Relaxed structures: NiAl

Films of NiAl with (10-11) faces were cut to different thicknesses. Each has the bulk's composition, and bare surfaces. The in-plane lattice was held at the bulk's, and all atoms relaxed.

NiAl (P6/mmm), relaxed in LDA (VASP):
{"group": "P6/mmm", "cell": {"a": 4.846, "c": 3.935}, "sites": [["Al", "1a", 0, 0, 0], ["Al", "2d", "1/3", "2/3", 0.5], ["Ni", "3f", 0, 0.5, 0]]}

The (10-11) surface of NiAl (P6/mmm), 4.8 Å film, relaxed in LDA (VASP):
10
Lattice="6.2429 0.0016 0 -1.8823 4.466 0 0 0 17.7786" pbc="T T F"
Al 1.342 3.195 6.592
Ni 4.351 0.561 7.548
Ni 3.44 2.723 7.548
Al -0.647 2.357 8.388
Al 2.476 1.044 8.889
Ni 1.535 3.277 8.889
Al 3.717 4.196 9.391
Ni 0.601 1.527 10.231
Ni -0.37 3.83 10.231
Al 1.728 3.358 11.187

The (10-11) surface of NiAl (P6/mmm), 7.6 Å film, relaxed in LDA (VASP):
16
Lattice="6.2429 0.0016 0 -1.8823 4.466 0 0 0 20.6458" pbc="T T F"
Al 1.373 3.208 6.57
Ni 4.345 0.576 7.544
Ni 3.447 2.708 7.544
Al -0.613 2.371 8.372
Al 2.463 1.038 8.913
Ni 1.551 3.283 8.895
Al 3.751 4.211 9.335
Ni 0.593 1.565 10.323
Ni -0.348 3.798 10.323
Al 1.795 3.386 11.311
Al 4.965 2.093 11.733
Ni 3.995 4.314 11.751
Al 1.799 0.758 12.274
Ni 3.982 0.423 13.102
Ni 3.083 2.555 13.102
Al 4.173 4.389 14.075

The (10-11) surface of NiAl (P6/mmm), 10.5 Å film, relaxed in LDA (VASP):
22
Lattice="6.2429 0.0016 0 -1.8823 4.466 0 0 0 23.513" pbc="T T F"
Al 1.366 3.206 6.567
Ni 4.358 0.574 7.543
Ni 3.454 2.719 7.543
Al -0.611 2.372 8.357
Al 2.452 1.033 8.893
Ni 1.544 3.281 8.877
Al 3.734 4.203 9.381
Ni 0.595 1.579 10.308
Ni -0.337 3.789 10.308
Al 1.845 3.407 11.296
Al 4.952 2.087 11.757
Ni 4.011 4.32 11.757
Al 1.817 0.766 12.217
Ni 3.999 0.384 13.205
Ni 3.067 2.594 13.205
Al 4.289 4.437 14.132
Ni 2.118 0.893 14.636
Al 1.21 3.14 14.62
Al 4.273 1.801 15.156
Ni 0.208 1.454 15.97
Ni -0.697 3.599 15.97
Al 2.295 0.968 16.946
